Computed properties of Sr2CaIn2As4 (C2/m)

The starting structure is a calculated one from the Alexandria database (agm004564516).

Method
Our DFT code relaxed the cell in PBEsol, with our DFT code's soft PAW datasets, plane waves to 420 eV, Gaussian smearing of 0.02 eV. That geometry also served for the hybrid HSE06 (our DFT code). A copy was also relaxed with the machine-learned potential MACE-MPA-0 and r2SCAN (VASP).

Computing times, on virtual CPUs of a shared AMD EPYC server
Method | k-points | One run
PBEsol (our DFT code) | 6×4×6 | 85 s on 1 CPU
r2SCAN (VASP) | 6×4×6 | not given
mTASK (VASP) | 6×4×6 | not given
HISS (our DFT code) | 4×2×4 | 65 s on 2 CPUs
HSE06 (our DFT code) | 4×2×4 | 56 s on 2 CPUs
MACE-MPA-0 | n/a | under 1 s on 1 CPU
One run is the wall time to compute the 9-atom cell from scratch, at fixed geometry with those k-points, plus any analysis of its bands, orbitals and charges, which differs between methods. Semilocal runs correct the energies, forces and stresses of HISS (our DFT code) and HSE06 (our DFT code) for a coarse k-mesh, and a single run's time leaves them out.

The HSE06 k-mesh is coarse, which can put its gap about 0.1 eV off.

Structure
data_Sr2CaIn2As4
_symmetry_space_group_name_H-M 'C2/m'
_symmetry_Int_Tables_number 12
_cell_length_a 15.95
_cell_length_b 4.226
_cell_length_c 7.393
_cell_angle_alpha 90
_cell_angle_beta 107.54
_cell_angle_gamma 90
loop_
_atom_site_label
_atom_site_fract_x
_atom_site_fract_y
_atom_site_fract_z
Ca1 0 0 0
As1 0.2178 0 0.2282
As2 0.481 0 0.277
Sr1 0.1237 0 0.5511
In1 0.3342 0 0.0006

Sr has 7 As at 3.18 to 3.32 Å.

Stability
At 0 K, PBEsol finds no imaginary vibration at the zone centre.

Properties
Property | PBEsol | HSE06 | MACE-MPA-0 | r2SCAN
Band gap (eV) | 0.05 | 0.60 | n/a | 0.47
Formation energy (eV/atom) | −0.807 | n/a | −0.798 | −0.994
Volume per atom (Å³) | 26.40 | n/a | 28.12 | 27.44
Bulk modulus (GPa) | 44 | n/a | 36 | n/a
Harmonic-mean electron mass (m_e) | n/a | 0.265 | n/a | 0.255
Harmonic-mean hole mass (m_e) | n/a | 0.47 | n/a | 0.54
Shear modulus (GPa) | 22 | n/a | 16 | n/a
Debye temperature from elasticity (K) | 227 | n/a | 199 | n/a
Highest TO phonon at Γ (cm⁻¹) | 221 | n/a | 201 | n/a